Relaxed structures: In5Ga3Te8

One point defect at a time was put into In5Ga3Te8: Ga vacancy (site 2 of 2); In vacancy (site 2 of 2); H interstitial. The perfect cell has 32 atoms. Its lattice was held, and the atoms relaxed.

In5Ga3Te8 (I4/mmm), relaxed in r2SCAN:
{"group": "I4/mmm", "cell": {"a": 8.662, "c": 12.152}, "sites": [["Ga", "2a", 0, 0, 0], ["Ga", "4c", 0, 0.5, 0], ["In", "2b", 0, 0, 0.5], ["In", "8f", 0.25, 0.25, 0.25], ["Te", "4d", 0, 0.5, 0.25], ["Te", "4e", 0, 0, 0.2482], ["Te", "8h", 0.2482, 0.2482, 0]]}

In5Ga3Te8 (I4/mmm), relaxed in PBEsol:
{"group": "I4/mmm", "cell": {"a": 8.559, "c": 12.031}, "sites": [["Ga", "2a", 0, 0, 0], ["Ga", "4c", 0, 0.5, 0], ["In", "2b", 0, 0, 0.5], ["In", "8f", 0.25, 0.25, 0.25], ["Te", "4d", 0, 0.5, 0.25], ["Te", "4e", 0, 0, 0.2465], ["Te", "8h", 0.2467, 0.2467, 0]]}

A neutral Ga vacancy (site 2 of 2) in In5Ga3Te8 (I4/mmm), 32-atom cell, relaxed in r2SCAN:
{"group": "P4/mmm", "cell": {"a": 8.662, "c": 12.152}, "sites": [["Ga", "1d", 0.5, 0.5, 0.5], ["Ga", "2e", 0, 0.5, 0.5], ["Ga", "2f", 0, 0.5, 0], ["In", "1b", 0, 0, 0.5], ["In", "1c", 0.5, 0.5, 0], ["In", "8r", 0.2491, 0.2491, 0.2487], ["Te", "2g", 0, 0, 0.2515], ["Te", "2h", 0.5, 0.5, 0.2517], ["Te", "4i", 0, 0.5, 0.2484], ["Te", "4j", 0.2545, 0.2545, 0], ["Te", "4k", 0.2503, 0.2503, 0.5]]}

A neutral Ga vacancy (site 2 of 2) in In5Ga3Te8 (I4/mmm), 32-atom cell, relaxed in PBEsol:
{"group": "P4/mmm", "cell": {"a": 8.559, "c": 12.031}, "sites": [["Ga", "1d", 0.5, 0.5, 0.5], ["Ga", "2e", 0, 0.5, 0.5], ["Ga", "2f", 0, 0.5, 0], ["In", "1b", 0, 0, 0.5], ["In", "1c", 0.5, 0.5, 0], ["In", "8r", 0.2494, 0.2494, 0.2487], ["Te", "2g", 0, 0, 0.2496], ["Te", "2h", 0.5, 0.5, 0.2529], ["Te", "4i", 0, 0.5, 0.2487], ["Te", "4j", 0.2517, 0.2517, 0], ["Te", "4k", 0.2522, 0.2522, 0.5]]}

A neutral In vacancy (site 2 of 2) in In5Ga3Te8 (I4/mmm), 32-atom cell, relaxed in r2SCAN:
{"group": "P4/mmm", "cell": {"a": 8.662, "c": 12.152}, "sites": [["Ga", "1a", 0, 0, 0], ["Ga", "1d", 0.5, 0.5, 0.5], ["Ga", "2e", 0, 0.5, 0.5], ["Ga", "2f", 0, 0.5, 0], ["In", "1c", 0.5, 0.5, 0], ["In", "8r", 0.2479, 0.2479, 0.2521], ["Te", "2g", 0, 0, 0.2452], ["Te", "2h", 0.5, 0.5, 0.2558], ["Te", "4i", 0, 0.5, 0.2519], ["Te", "4j", 0.2451, 0.2451, 0], ["Te", "4k", 0.2616, 0.2616, 0.5]]}

A neutral In vacancy (site 2 of 2) in In5Ga3Te8 (I4/mmm), 32-atom cell, relaxed in PBEsol:
{"group": "P4/mmm", "cell": {"a": 8.559, "c": 12.031}, "sites": [["Ga", "1a", 0, 0, 0], ["Ga", "1d", 0.5, 0.5, 0.5], ["Ga", "2e", 0, 0.5, 0.5], ["Ga", "2f", 0, 0.5, 0], ["In", "1c", 0.5, 0.5, 0], ["In", "8r", 0.2485, 0.2485, 0.2521], ["Te", "2g", 0, 0, 0.2434], ["Te", "2h", 0.5, 0.5, 0.2565], ["Te", "4i", 0, 0.5, 0.2515], ["Te", "4j", 0.2443, 0.2443, 0], ["Te", "4k", 0.2592, 0.2592, 0.5]]}

A neutral H interstitial in In5Ga3Te8 (I4/mmm), 32-atom cell, relaxed in r2SCAN:
33
Lattice="0 8.6615 0 8.6615 0 0 0 0 -12.1518" pbc="T T T"
Ga 0.075 0 -12.092
Ga 4.257 0 -12.106
Te 2.334 2.018 -12.11
Te 6.619 2.186 -12.081
In 4.277 4.331 -12.095
Te 6.619 6.476 -12.081
Te 2.334 6.644 -12.11
Ga 8.144 4.331 -11.735
Te 0.061 0 -9.081
Te 4.399 0 -9.078
In 2.208 2.171 -9.071
Te 0.02 4.331 -9.122
In 2.208 6.49 -9.071
In 6.513 2.133 -9.009
Te 4.378 4.331 -9.031
In 6.513 6.528 -9.009
In 0.068 0 -6.02
Ga 4.377 0 -6.007
Te 2.24 2.184 -6.047
Te 6.534 2.177 -6.026
Ga 0.062 4.331 -5.968
Ga 4.378 4.331 -6.024
Te 2.24 6.478 -6.047
Te 6.534 6.484 -6.026
Te 0.076 4.331 -3.168
Te 4.442 0 -2.993
In 2.231 2.169 -2.989
In 6.577 2.177 -2.982
Te 4.405 4.331 -3.004
In 2.231 6.492 -2.989
In 6.577 6.485 -2.982
Te 0.072 0 -2.949
H 0.773 4.331 -0.419

A neutral H interstitial in In5Ga3Te8 (I4/mmm), 32-atom cell, relaxed in PBEsol:
33
Lattice="0 8.5586 0 8.5586 0 0 0 0 -12.0306" pbc="T T T"
Ga 0.068 0 -11.971
Ga 4.236 0 -11.985
Te 2.281 1.991 -11.985
Te 6.53 2.131 -11.964
In 4.231 4.279 -11.973
Te 6.53 6.428 -11.964
Te 2.281 6.568 -11.985
Ga 8.078 4.279 -11.647
Te 0.06 0 -9.007
Te 4.342 0 -8.984
In 2.184 2.147 -8.979
Te 0.024 4.279 -9.011
In 2.184 6.411 -8.979
In 6.442 2.111 -8.927
Te 4.331 4.279 -8.922
In 6.442 6.447 -8.927
In 0.066 0 -5.959
Ga 4.317 0 -5.952
Te 2.221 2.173 -5.981
Te 6.441 2.162 -5.965
Ga 4.33 4.279 -5.961
Te 2.221 6.385 -5.981
Te 6.441 6.397 -5.965
Ga 0.053 4.279 -5.919
Te 0.064 4.279 -3.114
Te 4.376 0 -2.961
In 2.198 2.144 -2.954
In 6.49 2.149 -2.952
Te 4.347 4.279 -2.991
In 2.198 6.414 -2.954
In 6.49 6.41 -2.952
Te 0.065 0 -2.903
H 0.848 4.279 -0.44
